Crystal record: Ba3SrSb2 (Immm)

Ba3SrSb2 was derived from Ba3SrBi2 (Immm; itself made from Ba2Bi by substitution) by replacing Bi by Sb.

How was it computed?
We optimised the atoms and lattice with plane-wave PBE in GPAW, keeping the symmetry. We then ran r2SCAN (VASP) on the result. For comparison we relaxed it with the machine-learned potential MACE-MPA-0.

Computing times, on virtual CPUs of a shared server
Method | k-points | One run
PBE (GPAW) | 7×7×7 | 6 min on 6 CPUs
r2SCAN (VASP) | 7×7×7 | not given
MACE-MPA-0 | n/a | under 1 s on 1 CPU
One run is the wall time to compute the 6-atom cell from scratch, at fixed geometry with those k-points, plus any analysis of its bands, orbitals and charges, which differs between methods.

The density of states is a broadened average over interpolated bands, and can be 20% or more from the value at the Fermi level itself. The k-mesh alone can make changes of about 3% in the density of states, so its trend here is hardly resolved.

Where are the atoms?
The crystal is orthorhombic (Immm). Its primitive cell in fractional coordinates:
a, b, c = 5.277, 5.224, 10.049 Å; α, β, γ = 105.07°, 74.78°, 90°
Sr 0 0.5 0
Ba 0.6788 0.3212 0.6423
Ba 0.3212 0.6788 0.3577
Ba 0.5 0 0
Sb 0.8681 0.1319 0.2639
Sb 0.1319 0.8681 0.7361

What does the calculation predict?
Property | Method and value
Formation energy (eV/atom) | PBE gives −0.874, MACE-MPA-0 gives −0.858
Volume per atom (Å³) | PBE gives 42.91, MACE-MPA-0 gives 42.19
Bulk modulus (GPa) | MACE-MPA-0 gives 23
Density of states within 0.4 eV of E_F (states/eV per atom) | PBE gives 0.53, r2SCAN gives 0.45
Shear modulus (GPa) | MACE-MPA-0 gives 13

It has no band gap in PBE.

What is known of its stability?
At 0 K, local-orbital optB88-vdW in the program CP2K finds no imaginary vibration at the zone centre.